Computed properties of Bi4SeS (P3m1)

The starting structure is that of Bi2Se (P-3m1), with 1/2 of the Se replaced by S in one ordered arrangement.

rev-vdW-DF2: plane-wave DFT (VASP), gave the structure

Computing times, on virtual CPUs of a shared server
Method | k-points | One run
rev-vdW-DF2 (VASP) | 9×9×2 | 2.4 min on 16 CPUs
r2SCAN+rVV10 (VASP) | 9×9×2 | 30 min on 8 CPUs
One run is the wall time to compute the 12-atom cell from scratch, at fixed geometry with those k-points, plus any analysis of its bands, orbitals and charges, which differs between methods.

The density of states is a broadened average over interpolated bands, and can be 20% or more from the value at the Fermi level itself. The formation energy's elemental references include the S8 molecule.

Method | Formation energy (eV/atom) | Volume per atom (Å³) | Density of states within 0.4 eV of E_F (states/eV per atom)
rev-vdW-DF2 | −0.186 | 30.18 | 0.43

It has no band gap in rev-vdW-DF2, and the states at the Fermi level are mainly Bi p.

Trigonal, P3m1 (No. 156), with a = 4.172 Å, c = 24.023 Å
S 1b (1/3, 2/3, 0.7727), 1a (0, 0, 0.6425)
Se 1c (2/3, 1/3, 0.2219), 1a (0, 0, 0.3664)
Bi 1b (1/3, 2/3, 0.5472), 1c (2/3, 1/3, 0.4662), 1b (1/3, 2/3, 0.2962), 1c (2/3, 1/3, 0.7057), 1b (1/3, 2/3, 0.0494), 1c (2/3, 1/3, 0.9409), 1a (0, 0, 0.1305), 1a (0, 0, 0.8602)